Relaxed structures: HfV2P

Films of HfV2P with (100) faces were cut to different thicknesses. Each has the bulk's composition, and bare surfaces. Indices refer to the conventional cell of the ordered crystal (Cmcm). The in-plane lattice was held at the bulk's, and all atoms relaxed.

The (100) surface of HfV2P (Cmcm), 5.0 Å film, relaxed in r2SCAN:
24
Lattice="7.4294 0 0 0 9.535 0 0 0 16.3313" pbc="T T F"
P 5.572 2.515 6.362
P 1.857 7.02 6.362
V 0.297 1.504 6.619
V 3.418 1.504 6.619
Hf 1.857 4.338 6.645
Hf 5.572 5.197 6.645
V 4.012 8.031 6.619
V 7.132 8.031 6.619
Hf 5.572 0.439 8.166
P 1.857 2.284 8.166
V 4.093 3.296 8.166
V 7.051 3.296 8.166
V 0.378 6.239 8.166
V 3.336 6.239 8.166
P 5.572 7.251 8.166
Hf 1.857 9.096 8.166
V 0.297 1.504 9.712
V 3.418 1.504 9.712
Hf 1.857 4.338 9.687
Hf 5.572 5.197 9.687
V 4.012 8.031 9.712
V 7.132 8.031 9.712
P 5.572 2.515 9.97
P 1.857 7.02 9.97

The (100) surface of HfV2P (Cmcm), 5.0 Å film, relaxed in PBEsol:
24
Lattice="7.369 0 0 0 9.4694 0 0 0 16.3313" pbc="T T F"
P 5.527 2.485 6.385
P 1.842 6.984 6.385
V 0.309 1.477 6.631
V 3.375 1.477 6.631
V 3.994 7.993 6.631
V 7.06 7.993 6.631
Hf 1.842 4.314 6.653
Hf 5.527 5.155 6.653
Hf 5.527 0.428 8.166
P 1.842 2.275 8.166
V 4.067 3.286 8.166
V 6.986 3.286 8.166
V 0.383 6.183 8.166
V 3.302 6.183 8.166
P 5.527 7.194 8.166
Hf 1.842 9.042 8.166
V 0.309 1.477 9.7
V 3.375 1.477 9.7
Hf 1.842 4.314 9.678
Hf 5.527 5.155 9.678
V 3.994 7.993 9.7
V 7.06 7.993 9.7
P 5.527 2.485 9.946
P 1.842 6.984 9.946

The (100) surface of HfV2P (Cmcm), 6.7 Å film, relaxed in r2SCAN:
32
Lattice="7.4294 0 0 0 9.535 0 0 0 17.9969" pbc="T T F"
P 5.572 2.504 6.367
P 1.857 7.031 6.367
V 0.274 1.479 6.58
V 3.441 1.479 6.58
V 3.988 8.056 6.58
V 7.156 8.056 6.58
Hf 1.857 4.381 6.687
Hf 5.572 5.154 6.687
Hf 5.572 0.435 8.138
P 1.857 2.277 8.127
P 5.572 7.258 8.127
Hf 1.857 9.1 8.138
V 4.094 3.271 8.173
V 7.05 3.271 8.173
V 0.379 6.264 8.173
V 3.336 6.264 8.173
V 0.379 1.496 9.824
V 3.336 1.496 9.824
V 4.094 8.039 9.824
V 7.05 8.039 9.824
P 5.572 2.49 9.87
Hf 1.857 4.333 9.859
Hf 5.572 5.202 9.859
P 1.857 7.045 9.87
Hf 5.572 0.386 11.309
Hf 1.857 9.149 11.309
V 3.988 3.288 11.417
V 7.156 3.288 11.417
V 0.274 6.247 11.417
V 3.441 6.247 11.417
P 1.857 2.264 11.63
P 5.572 7.271 11.63

The (100) surface of HfV2P (Cmcm), 6.7 Å film, relaxed in PBEsol:
32
Lattice="7.369 0 0 0 9.4694 0 0 0 17.9969" pbc="T T F"
P 5.527 2.477 6.399
P 1.842 6.992 6.399
V 0.29 1.444 6.594
V 3.395 1.444 6.594
V 3.974 8.025 6.594
V 7.079 8.025 6.594
Hf 1.842 4.347 6.684
Hf 5.527 5.122 6.684
P 1.842 2.264 8.133
P 5.527 7.205 8.133
Hf 5.527 0.428 8.153
V 4.067 3.26 8.18
V 6.987 3.26 8.18
V 0.382 6.209 8.18
V 3.302 6.209 8.18
Hf 1.842 9.042 8.153
V 0.382 1.474 9.817
V 3.302 1.474 9.817
Hf 1.842 4.307 9.844
Hf 5.527 5.162 9.844
V 4.067 7.995 9.817
V 6.987 7.995 9.817
P 5.527 2.47 9.864
P 1.842 6.999 9.864
Hf 5.527 0.388 11.313
Hf 1.842 9.082 11.313
V 3.974 3.291 11.403
V 7.079 3.291 11.403
V 0.29 6.179 11.403
V 3.395 6.179 11.403
P 1.842 2.258 11.598
P 5.527 7.212 11.598
